Relaxed structures: CdSn3O4

One point defect at a time was put into CdSn3O4: O vacancy (site 4 of 4); Sn-on-Cd antisite; Cd-on-Sn antisite (site 2 of 3). The perfect cell has 32 atoms. Its lattice was held, and the atoms relaxed.

CdSn3O4 (P21/m), relaxed in r2SCAN+rVV10:
{"group": "P2_1/m", "cell": {"a": 7.352, "b": 4.014, "c": 9.363, "beta": 91.83}, "sites": [["Cd", "2e", 0.1198, 0.25, 0.9026], ["O", "2e", 0.1174, 0.75, 0.4798], ["O", "2e", 0.1479, 0.75, 0.9836], ["O", "2e", 0.3702, 0.25, 0.4965], ["O", "2e", 0.395, 0.25, 0.0237], ["Sn", "2e", 0.1133, 0.25, 0.3736], ["Sn", "2e", 0.3746, 0.75, 0.6166], ["Sn", "2e", 0.3846, 0.75, 0.1153]]}

A neutral O vacancy (site 4 of 4) in CdSn3O4 (P21/m), 32-atom cell, relaxed in r2SCAN+rVV10:
31
Lattice="0 -8.0284 0 7.3507 4.0142 -0.12 -0.1465 -4.0142 9.3618" pbc="T T T"
O 6.309 -0.998 -0.014
O 6.309 3.005 -0.014
O 2.951 -5.011 0.242
O 2.951 -1.01 0.242
Cd 6.515 -3.011 0.753
Cd 6.502 1.004 0.811
Sn 2.89 -3.011 1.048
Sn 2.807 1.004 1.079
Sn 0.719 -9.003 3.49
Sn 0.719 -5.047 3.49
Sn 4.482 -4.899 3.507
Sn 4.482 -1.122 3.507
O 0.828 -7.025 4.525
O 0.695 -3.011 4.454
O 2.594 -4.954 4.585
O 2.594 -1.068 4.585
O 4.499 -3.011 4.656
O 6.379 -4.956 4.76
O 6.379 -1.065 4.76
Sn 2.72 -7.025 5.706
Sn 6.3 -7.025 5.727
Sn 2.544 -3.011 5.734
Sn 6.423 -3.011 5.804
Sn 4.407 -9.063 8.217
Sn 4.407 -4.987 8.217
Cd 0.824 -9.012 8.404
Cd 0.824 -5.038 8.404
O 4.33 -7.025 9.027
O 4.326 -3.011 9.141
O 1.004 -11.039 9.163
O 1.002 -7.025 9.275

A neutral O vacancy (site 4 of 4) in CdSn3O4 (P21/m), 32-atom cell, relaxed in rVV10:
31
Lattice="0 -8.3282 0 7.455 4.1641 -0.1892 -0.2324 -4.1641 9.6276" pbc="T T T"
O 6.412 -1.038 0.132
O 6.412 3.12 0.132
O 2.957 -5.2 0.174
O 2.957 -1.046 0.174
Cd 6.634 -3.123 0.739
Cd 6.634 1.041 0.779
Sn 2.869 -3.123 0.98
Sn 2.821 1.041 1.017
Sn 4.499 -5.096 3.543
Sn 4.499 -1.15 3.543
Sn 0.716 -9.362 3.615
Sn 0.716 -5.212 3.615
O 0.766 -7.287 4.647
O 0.737 -3.123 4.646
O 4.515 -3.123 4.606
O 2.641 -5.208 4.752
O 6.389 -5.175 4.803
O 6.389 -1.071 4.803
O 2.641 -1.038 4.752
Sn 6.353 -7.287 5.834
Sn 6.449 -3.123 5.848
Sn 2.677 -7.287 5.882
Sn 2.608 -3.123 5.882
Sn 4.431 -9.392 8.47
Sn 4.431 -5.182 8.47
Cd 0.693 -9.366 8.619
Cd 0.693 -5.209 8.619
O 0.896 -11.451 9.289
O 0.897 -7.287 9.331
O 4.329 -7.287 9.282
O 4.326 -3.123 9.361

A neutral Sn-on-Cd antisite in CdSn3O4 (P21/m), 32-atom cell, relaxed in r2SCAN+rVV10:
32
Lattice="0 -8.0284 0 7.3507 4.0142 -0.12 -0.1465 -4.0142 9.3618" pbc="T T T"
O 0.92 -3.011 0.004
O 6.28 -0.927 -0.009
O 6.28 2.934 -0.009
O 2.878 -4.994 0.107
O 2.878 -1.027 0.107
Cd 6.481 -3.011 0.844
Sn 2.788 1.004 1.017
Sn 6.379 1.004 0.967
Sn 2.793 -3.011 1.061
Sn 0.796 -9.013 3.471
Sn 0.796 -5.037 3.471
Sn 4.548 -5.008 3.494
Sn 4.548 -1.013 3.494
O 0.821 -7.025 4.543
O 0.825 -3.011 4.461
O 4.55 -7.025 4.602
O 2.663 -5.02 4.631
O 2.663 -1.002 4.631
O 6.412 -5.022 4.729
O 4.554 -3.011 4.66
O 6.412 -0.999 4.729
Sn 2.679 -7.025 5.727
Sn 2.661 -3.011 5.722
Sn 6.424 -3.011 5.748
Sn 6.435 1.004 5.704
Sn 4.404 -9.005 8.179
Sn 4.404 -5.045 8.179
Cd 0.745 -9.012 8.402
Cd 0.745 -5.038 8.402
O 4.362 -7.025 9.123
O 4.373 -3.011 9.118
O 0.916 -11.039 9.195

A neutral Sn-on-Cd antisite in CdSn3O4 (P21/m), 32-atom cell, relaxed in rVV10:
32
Lattice="0 -8.3282 0 7.455 4.1641 -0.1892 -0.2324 -4.1641 9.6276" pbc="T T T"
O 6.366 -0.993 0.004
O 6.366 3.075 0.004
O 2.904 -5.185 0.082
O 2.904 -1.061 0.082
Cd 6.588 -3.123 0.698
Sn 2.84 -3.123 1.035
Sn 2.805 1.041 0.969
Sn 6.466 1.041 0.962
Sn 0.775 -9.357 3.603
Sn 0.775 -5.217 3.603
Sn 4.563 -5.21 3.587
Sn 4.563 -1.036 3.587
O 0.787 -7.287 4.643
O 0.804 -3.123 4.6
O 4.578 -7.287 4.685
O 4.591 -3.123 4.699
O 2.669 -5.213 4.787
O 6.47 -5.21 4.825
O 2.669 -1.033 4.787
O 6.47 -1.036 4.825
Sn 6.487 -3.123 5.829
Sn 6.5 1.041 5.809
Sn 2.683 -7.287 5.869
Sn 2.686 -3.123 5.866
Sn 4.378 -9.349 8.382
Sn 4.378 -5.226 8.382
Cd 0.644 -9.331 8.663
Cd 0.644 -5.244 8.663
O 0.849 -11.451 9.285
O 4.318 -7.287 9.297
O 4.371 -3.123 9.342
O 0.669 -7.287 9.558

A neutral Cd-on-Sn antisite (site 2 of 3) in CdSn3O4 (P21/m), 32-atom cell, relaxed in r2SCAN+rVV10:
32
Lattice="0 -8.0284 0 7.3507 4.0142 -0.12 -0.1465 -4.0142 9.3618" pbc="T T T"
O 2.902 -4.975 0.187
O 2.902 -1.046 0.187
O 6.278 -0.999 0.236
O 6.278 3.006 0.236
Cd 6.553 -3.011 0.821
Cd 2.706 1.004 0.781
Cd 6.435 1.004 0.907
Sn 2.813 -3.011 1.062
Sn 0.813 -9.03 3.491
Sn 0.813 -5.02 3.491
Sn 4.506 -5.011 3.515
Sn 4.506 -1.01 3.515
O 0.795 -3.011 4.446
O 0.832 -7.025 4.502
O 4.511 -7.025 4.642
O 4.552 -3.011 4.606
O 2.64 -5.011 4.657
O 6.4 -5.002 4.673
O 2.64 -1.011 4.657
O 6.4 -1.02 4.673
Sn 6.427 -3.011 5.723
Sn 6.396 1.004 5.748
Sn 2.673 -7.025 5.794
Sn 2.656 -3.011 5.753
Sn 4.458 -9.02 8.285
Sn 4.458 -5.03 8.285
Cd 0.722 -8.976 8.434
Cd 0.722 -5.074 8.434
O 0.751 -11.039 8.788
O 4.452 -3.011 8.955
O 0.922 -7.025 9.217
O 4.355 -7.025 9.167

A neutral Cd-on-Sn antisite (site 2 of 3) in CdSn3O4 (P21/m), 32-atom cell, relaxed in rVV10:
32
Lattice="0 -8.3282 0 7.455 4.1641 -0.1892 -0.2324 -4.1641 9.6276" pbc="T T T"
O 2.925 -5.183 0.167
O 2.925 -1.064 0.167
O 6.416 -1.04 0.302
O 6.416 3.122 0.302
Cd 2.752 1.041 0.707
Cd 6.66 -3.123 0.802
Cd 6.613 1.041 0.835
Sn 2.809 -3.123 1.032
Sn 0.765 -9.363 3.612
Sn 0.765 -5.212 3.612
Sn 4.505 -5.193 3.571
Sn 4.505 -1.053 3.571
O 0.794 -7.287 4.629
O 4.521 -7.287 4.649
O 0.758 -3.123 4.582
O 4.554 -3.123 4.663
O 2.628 -5.192 4.805
O 6.435 -5.188 4.758
O 2.628 -1.054 4.805
O 6.435 -1.058 4.758
Sn 6.461 -3.123 5.807
Sn 6.434 1.041 5.81
Sn 2.678 -7.287 5.901
Sn 2.654 -3.123 5.88
Sn 4.469 -9.358 8.535
Sn 4.469 -5.216 8.535
Cd 0.633 -9.338 8.671
Cd 0.633 -5.236 8.671
O 0.631 -11.451 8.969
O 4.483 -3.123 9.206
O 0.865 -7.287 9.265
O 4.34 -7.287 9.435
